Relaxed structures: Ba2HfZrO6

One point defect at a time was put into Ba2HfZrO6: Hf vacancy; Hf interstitial. The perfect cell has 40 atoms. Its lattice was held, and the atoms relaxed.

A neutral Hf interstitial in Ba2HfZrO6 (Fm-3m), 40-atom cell, spin-polarized, relaxed in r2SCAN (VASP):
{"group": "Cmmm", "cell": {"a": 11.837, "b": 11.837, "c": 8.37}, "sites": [["Ba", "4k", 0, 0, 0.1873], ["Ba", "4l", 0, 0.5, 0.2551], ["Ba", "8m", 0.25, 0.25, 0.2515], ["Hf", "2d", 0, 0, 0.5], ["Hf", "4h", 0.245, 0.5, 0.5], ["Hf", "4i", 0, 0.2554, 0], ["O", "8n", 0, 0.2512, 0.2469], ["O", "8o", 0.2472, 0.5, 0.2502], ["O", "8p", 0.1225, 0.3759, 0], ["O", "8p", 0.128, 0.1295, 0], ["O", "8q", 0.123, 0.3774, 0.5], ["O", "8q", 0.1338, 0.1294, 0.5], ["Zr", "4g", 0.2437, 0.5, 0], ["Zr", "4j", 0, 0.2512, 0.5]]}

A neutral Hf interstitial in Ba2HfZrO6 (Fm-3m), 40-atom cell, spin-polarized, relaxed in PBEsol (VASP) (doubtful):
{"group": "Cmmm", "cell": {"a": 11.778, "b": 11.778, "c": 8.328}, "sites": [["Ba", "4k", 0, 0, 0.2416], ["Ba", "4l", 0, 0.5, 0.3159], ["Ba", "8m", 0.25, 0.25, 0.2469], ["Hf", "2b", 0, 0.5, 0], ["Hf", "4h", 0.2448, 0, 0.5], ["Hf", "4i", 0, 0.2446, 0], ["O", "8n", 0, 0.2477, 0.2501], ["O", "8o", 0.2495, 0.5, 0.253], ["O", "8p", 0.1234, 0.1225, 0], ["O", "8p", 0.128, 0.3661, 0], ["O", "8q", 0.125, 0.1233, 0.5], ["O", "8q", 0.1279, 0.3728, 0.5], ["Zr", "4g", 0.2489, 0.5, 0], ["Zr", "4j", 0, 0.2433, 0.5]]}
